Relaxed structures: CdHgSe2

Films of CdHgSe2 were cut with (100) or (110) faces. Each has the bulk's composition, and bare surfaces. Indices refer to the conventional cell of the ordered crystal (Pmn21). On the hexagonal axes of the simpler crystal in which Cd and Hg aren't told apart, (100) is of the type {11-20} and (110) is of the type {10-10}. The in-plane lattice was held at the bulk's, and all atoms relaxed.

CdHgSe2 (Pmn21), relaxed in PBE:
{"group": "Pmn2_1", "cell": {"a": 4.405, "b": 7.621, "c": 7.207}, "sites": [["Cd", "2a", 0, 0.4175, 0.001], ["Hg", "2a", 0, 0.0849, 0.4999], ["Se", "2a", 0, 0.0851, 0.8764], ["Se", "2a", 0, 0.42, 0.3744]]}

The (100) surface of CdHgSe2 (Pmn21), 11.0 Å film, relaxed in PBE:
20
Lattice="7.6211 0 0 0 7.2071 0 0 0 21.8104" pbc="T T F"
Se 7.136 2.717 6.333
Se 4.296 6.256 6.377
Hg 6.494 0.284 6.961
Cd 4.892 3.822 7.064
Hg 0.61 3.54 8.636
Se 3.205 2.618 8.705
Se 0.621 6.276 8.66
Cd 3.192 7.101 8.659
Se 7.014 2.657 10.905
Cd 4.446 3.517 10.905
Se 4.414 6.229 10.905
Hg 7.009 7.114 10.905
Se 3.205 2.618 13.105
Hg 0.61 3.54 13.174
Se 0.621 6.276 13.151
Cd 3.192 7.101 13.151
Cd 4.892 3.822 14.747
Hg 6.494 0.284 14.849
Se 4.296 6.256 15.434
Se 7.136 2.717 15.478

The (110) surface of CdHgSe2 (Pmn21), 11.4 Å film, relaxed in PBE:
24
Lattice="7.2071 0 0 0 8.8026 0 0 0 21.9243" pbc="T T F"
Se 6.384 1.585 6.264
Se 6.331 6.111 6.277
Hg 3.981 1.723 7.15
Cd 3.922 6.051 7.181
Hg 6.987 3.861 7.497
Cd 7.094 8.238 7.706
Se 2.603 3.864 7.855
Se 2.635 8.27 7.855
Se 6.266 3.841 10.205
Se 6.219 8.267 10.26
Cd 3.512 8.26 10.416
Hg 3.563 3.884 10.454
Cd 7.115 1.66 11.508
Hg 7.167 6.036 11.471
Se 2.615 1.654 11.664
Se 2.662 6.079 11.719
Se 6.239 1.65 14.07
Se 6.206 6.056 14.07
Cd 3.491 1.683 14.218
Hg 3.384 6.059 14.428
Cd 0.319 3.869 14.743
Hg 0.377 8.197 14.774
Se 2.727 3.809 15.647
Se 2.78 8.335 15.66
